Relaxed structures: TaW2

One point defect at a time was put into strained TaW2: Ta vacancy; W-on-Ta antisite; W vacancy. The perfect cell has 36 atoms. Its lattice was held, and the atoms relaxed.

TaW2 (Fmmm), under -1.2% of biaxial strain in the (001) plane ({110} on the underlying cubic axes), relaxed in PBE:
{"group": "Fmmm", "cell": {"a": 3.177, "b": 4.519, "c": 13.782}, "sites": [["Ta", "4b", 0, 0, 0.5], ["W", "8i", 0, 0, 0.169]]}

A neutral Ta vacancy in TaW2 (Fmmm), under -1.2% of biaxial strain in the (001) plane ({110} on the underlying cubic axes), 36-atom cell, relaxed in PBE:
{"group": "Immm", "cell": {"a": 9.037, "b": 9.532, "c": 13.782}, "sites": [["Ta", "2a", 0, 0, 0], ["Ta", "4f", 0.25, 0, 0.5], ["Ta", "4g", 0, 0.3313, 0], ["Ta", "4h", 0, 0.1662, 0.5], ["Ta", "8n", 0.2394, 0.3404, 0.5], ["W", "4i", 0, 0, 0.3304], ["W", "4j", 0, 0.5, 0.1685], ["W", "8l", 0, 0.1672, 0.1679], ["W", "8l", 0, 0.3367, 0.3323], ["W", "8m", 0.2499, 0.5, 0.3289], ["W", "16o", 0.2492, 0.1681, 0.3317]]}

A neutral W-on-Ta antisite in TaW2 (Fmmm), under -1.2% of biaxial strain in the (001) plane ({110} on the underlying cubic axes), 36-atom cell, relaxed in PBE:
{"group": "Immm", "cell": {"a": 9.037, "b": 9.532, "c": 13.782}, "sites": [["Ta", "2a", 0, 0, 0], ["Ta", "4f", 0.2499, 0, 0.5], ["Ta", "4g", 0, 0.3332, 0], ["Ta", "4h", 0, 0.1665, 0.5], ["Ta", "8n", 0.2479, 0.3344, 0.5], ["W", "2b", 0, 0.5, 0.5], ["W", "4i", 0, 0, 0.3308], ["W", "4j", 0, 0.5, 0.1692], ["W", "8l", 0, 0.1667, 0.1686], ["W", "8l", 0, 0.3342, 0.332], ["W", "8m", 0.25, 0.5, 0.3311], ["W", "16o", 0.25, 0.3332, 0.1691]]}

A neutral W vacancy in TaW2 (Fmmm), under -1.2% of biaxial strain in the (001) plane ({110} on the underlying cubic axes), 36-atom cell, relaxed in PBE:
{"group": "Imm2", "cell": {"a": 9.037, "b": 9.532, "c": 13.782}, "sites": [["Ta", "2a", 0, 0, 0.7485], ["Ta", "2b", 0, 0.5, 0.2497], ["Ta", "4c", 0.2475, 0, 0.2493], ["Ta", "4d", 0, 0.1677, 0.2508], ["Ta", "4d", 0, 0.3372, 0.7543], ["Ta", "8e", 0.249, 0.1675, 0.75], ["W", "2a", 0, 0, 0.0809], ["W", "2a", 0, 0, 0.4195], ["W", "2b", 0, 0.5, 0.5819], ["W", "4c", 0.2479, 0.5, 0.0802], ["W", "4c", 0.2498, 0.5, 0.4188], ["W", "4d", 0, 0.1665, 0.9192], ["W", "4d", 0, 0.1668, 0.5805], ["W", "4d", 0, 0.333, 0.4195], ["W", "4d", 0, 0.3367, 0.0783], ["W", "8e", 0.2467, 0.3358, 0.9188], ["W", "8e", 0.2498, 0.1675, 0.0808]]}
